HfSi4C5 (R3m)

This crystal was derived from SnSi4C5 (R3m; itself made from SiC by substitution) by replacing Sn by Hf.

Method
Structure relaxed by PBEsol in a DFT program. Also run on that structure: the hybrid HSE06+D3(BJ)-ATM. Relaxed separately: the machine-learned potential PET-MAD-S 1.6.

Computing times, on virtual CPUs of a shared Intel Xeon (Granite Rapids) server
Method | k-points | One run
PBEsol | 11×11×11 | 3.3 min on 1 CPU
HSE06+D3(BJ)-ATM | 6×6×6 | 2.7 min on 4 CPUs
PET-MAD-S 1.6 | n/a | under 1 s on 1 CPU
One run is the wall time to compute the 10-atom cell from scratch, at fixed geometry with those k-points, plus any analysis of its bands, orbitals and charges, which differs between methods.

A machine-learned potential finds that this structure, once disturbed, distorts and gains at least 70 meV per atom. The formation energy's elemental references include diamond-cubic C. In PBEsol, the conduction edge lies off the points of symmetry and was only roughly located, which at times puts the electron mass 10% or more off. In PBEsol, the valence edge lies off the points of symmetry and was only roughly located, which at times puts the hole mass 10% or more off.

Structure
Trigonal, R3m (No. 160, hexagonal axes), with a = 3.153 Å, c = 39.488 Å
C 3a (0, 0, 0.0066), 3a (0, 0, 0.5927), 3a (0, 0, 0.1965), 3a (0, 0, 0.7998), 3a (0, 0, 0.4032)
Si 3a (0, 0, 0.5453), 3a (0, 0, 0.1485), 3a (0, 0, 0.7518), 3a (0, 0, 0.3549)
Hf 3a (0, 0, 0.9506)

Hf has 4 C at 2.06 to 2.21 Å; Si has 4 C at 1.87 to 1.92 Å.

Properties
Property | Method and value
Band gap (eV) | PBEsol gives 1.17, HSE06+D3(BJ)-ATM gives 1.90
Formation energy (eV/atom) | PBEsol gives −0.137, PET-MAD-S 1.6 gives −0.222
Volume per atom (Å³) | PBEsol gives 11.33, PET-MAD-S 1.6 gives 11.43
Harmonic-mean electron mass (m_e) | PBEsol gives 1.009
Harmonic-mean hole mass (m_e) | PBEsol gives 0.72

In PBEsol the gap is indirect; the valence edge is mainly C p; the conduction edge is mainly Hf d. The tight-binding model GFN1-xTB disagrees on the volume per atom, giving 12.25 Å³.

Stability
At 0 K, PET-MAD-S 1.6 finds it unstable against strain.